Relaxed structures: ZnSiAsSb

One point defect at a time was put into ZnSiAsSb: As vacancy; Si-on-As antisite; Zn interstitial. The perfect cell has 28 atoms. Its lattice was held, and the atoms relaxed.

ZnSiAsSb (R3m), relaxed in PBEsol (VASP):
{"group": "R3m", "cell": {"a": 4.099, "c": 20.041}, "sites": [["As", "3a", 0, 0, 0.1291], ["Sb", "3a", 0, 0, 0.6221], ["Si", "3a", 0, 0, 0.0132], ["Zn", "3a", 0, 0, 0.4856]]}

A neutral As vacancy in ZnSiAsSb (R3m), 28-atom cell, relaxed in PBEsol (VASP):
{"group": "R3", "cell": {"a": 10.846, "c": 20.041}, "sites": [["As", "9b", 0.0535, 0.2378, 0.5056], ["As", "9b", 0.138, 0.7092, 0.8408], ["Sb", "3a", 0, 0, 0.3337], ["Sb", "9b", 0.0471, 0.2355, 0.0025], ["Sb", "9b", 0.1587, 0.7104, 0.3397], ["Si", "3a", 0, 0, 0.7539], ["Si", "9b", 0.0516, 0.2409, 0.3888], ["Si", "9b", 0.1381, 0.7148, 0.724], ["Zn", "3a", 0, 0, 0.1988], ["Zn", "9b", 0.0516, 0.2589, 0.8686], ["Zn", "9b", 0.1493, 0.7194, 0.2034]]}

A neutral Si-on-As antisite in ZnSiAsSb (R3m), 28-atom cell, relaxed in PBEsol (VASP):
{"group": "R3", "cell": {"a": 10.846, "c": 20.041}, "sites": [["As", "9b", 0.0475, 0.2384, 0.5105], ["As", "9b", 0.1436, 0.7155, 0.8425], ["Sb", "3a", 0, 0, 0.3369], ["Sb", "9b", 0.0482, 0.2394, 0.0021], ["Sb", "9b", 0.1442, 0.7145, 0.3365], ["Si", "3a", 0, 0, 0.7308], ["Si", "3a", 0, 0, 0.8454], ["Si", "9b", 0.0481, 0.2386, 0.3945], ["Si", "9b", 0.1431, 0.7145, 0.7263], ["Zn", "3a", 0, 0, 0.2004], ["Zn", "9b", 0.0466, 0.2331, 0.8657], ["Zn", "9b", 0.1417, 0.7143, 0.2007]]}

A neutral Zn interstitial in ZnSiAsSb (R3m), 28-atom cell, relaxed in PBEsol (VASP):
{"group": "R3", "cell": {"a": 10.846, "c": 20.041}, "sites": [["As", "3a", 0, 0, 0.1294], ["As", "9b", 0.0474, 0.2396, 0.796], ["As", "9b", 0.15, 0.721, 0.1295], ["Sb", "3a", 0, 0, 0.6233], ["Sb", "9b", 0.0487, 0.2374, 0.2902], ["Sb", "9b", 0.1406, 0.7137, 0.6226], ["Si", "3a", 0, 0, 0.0122], ["Si", "9b", 0.0465, 0.2373, 0.6797], ["Si", "9b", 0.1452, 0.7154, 0.0135], ["Zn", "3a", 0, 0, 0.4883], ["Zn", "3a", 0, 0, 0.8615], ["Zn", "9b", 0.0467, 0.2345, 0.1561], ["Zn", "9b", 0.134, 0.7158, 0.4843]]}
